Relaxed structures: Rh2Pd3

Hydrostatic pressure was applied to Rh2Pd3. The atoms and the lattice relaxed at each pressure.

Rh2Pd3 (R-3m), relaxed in SG4 (VASP):
{"group": "R-3m", "cell": {"a": 2.714, "c": 33.142}, "sites": [["Pd", "3a", 0, 0, 0], ["Pd", "6c", 0, 0, 0.4016], ["Rh", "6c", 0, 0, 0.1983]]}

Rh2Pd3 (R-3m), at 2 GPa, relaxed in r2SCAN (VASP):
{"group": "R-3m", "cell": {"a": 2.732, "c": 33.312}, "sites": [["Pd", "3a", 0, 0, 0], ["Pd", "6c", 0, 0, 0.4018], ["Rh", "6c", 0, 0, 0.1981]]}

Rh2Pd3 (R-3m), at 2 GPa, relaxed in PBEsol (VASP):
{"group": "R-3m", "cell": {"a": 2.707, "c": 33.056}, "sites": [["Pd", "3a", 0, 0, 0], ["Pd", "6c", 0, 0, 0.4016], ["Rh", "6c", 0, 0, 0.1983]]}

Rh2Pd3 (R-3m), at 2 GPa, relaxed in SG4 (VASP):
{"group": "R-3m", "cell": {"a": 2.707, "c": 33.046}, "sites": [["Pd", "3a", 0, 0, 0], ["Pd", "6c", 0, 0, 0.4016], ["Rh", "6c", 0, 0, 0.1984]]}

Rh2Pd3 (R-3m), at 4 GPa, relaxed in r2SCAN (VASP):
{"group": "R-3m", "cell": {"a": 2.724, "c": 33.214}, "sites": [["Pd", "3a", 0, 0, 0], ["Pd", "6c", 0, 0, 0.4017], ["Rh", "6c", 0, 0, 0.1982]]}

Rh2Pd3 (R-3m), at 4 GPa, relaxed in PBEsol (VASP):
{"group": "R-3m", "cell": {"a": 2.7, "c": 32.965}, "sites": [["Pd", "3a", 0, 0, 0], ["Pd", "6c", 0, 0, 0.4016], ["Rh", "6c", 0, 0, 0.1984]]}

Rh2Pd3 (R-3m), at 4 GPa, relaxed in SG4 (VASP):
{"group": "R-3m", "cell": {"a": 2.7, "c": 32.956}, "sites": [["Pd", "3a", 0, 0, 0], ["Pd", "6c", 0, 0, 0.4015], ["Rh", "6c", 0, 0, 0.1984]]}

Rh2Pd3 (R-3m), at 6 GPa, relaxed in r2SCAN (VASP):
{"group": "R-3m", "cell": {"a": 2.717, "c": 33.122}, "sites": [["Pd", "3a", 0, 0, 0], ["Pd", "6c", 0, 0, 0.4017], ["Rh", "6c", 0, 0, 0.1983]]}

Rh2Pd3 (R-3m), at 6 GPa, relaxed in PBEsol (VASP):
{"group": "R-3m", "cell": {"a": 2.694, "c": 32.878}, "sites": [["Pd", "3a", 0, 0, 0], ["Pd", "6c", 0, 0, 0.4015], ["Rh", "6c", 0, 0, 0.1984]]}

Rh2Pd3 (R-3m), at 6 GPa, relaxed in SG4 (VASP):
{"group": "R-3m", "cell": {"a": 2.693, "c": 32.87}, "sites": [["Pd", "3a", 0, 0, 0], ["Pd", "6c", 0, 0, 0.4015], ["Rh", "6c", 0, 0, 0.1985]]}

Rh2Pd3 (R-3m), at 8 GPa, relaxed in r2SCAN (VASP):
{"group": "R-3m", "cell": {"a": 2.71, "c": 33.033}, "sites": [["Pd", "3a", 0, 0, 0], ["Pd", "6c", 0, 0, 0.4016], ["Rh", "6c", 0, 0, 0.1983]]}

Rh2Pd3 (R-3m), at 8 GPa, relaxed in PBEsol (VASP):
{"group": "R-3m", "cell": {"a": 2.687, "c": 32.796}, "sites": [["Pd", "3a", 0, 0, 0], ["Pd", "6c", 0, 0, 0.4015], ["Rh", "6c", 0, 0, 0.1985]]}

Rh2Pd3 (R-3m), at 8 GPa, relaxed in SG4 (VASP):
{"group": "R-3m", "cell": {"a": 2.686, "c": 32.788}, "sites": [["Pd", "3a", 0, 0, 0], ["Pd", "6c", 0, 0, 0.4014], ["Rh", "6c", 0, 0, 0.1985]]}
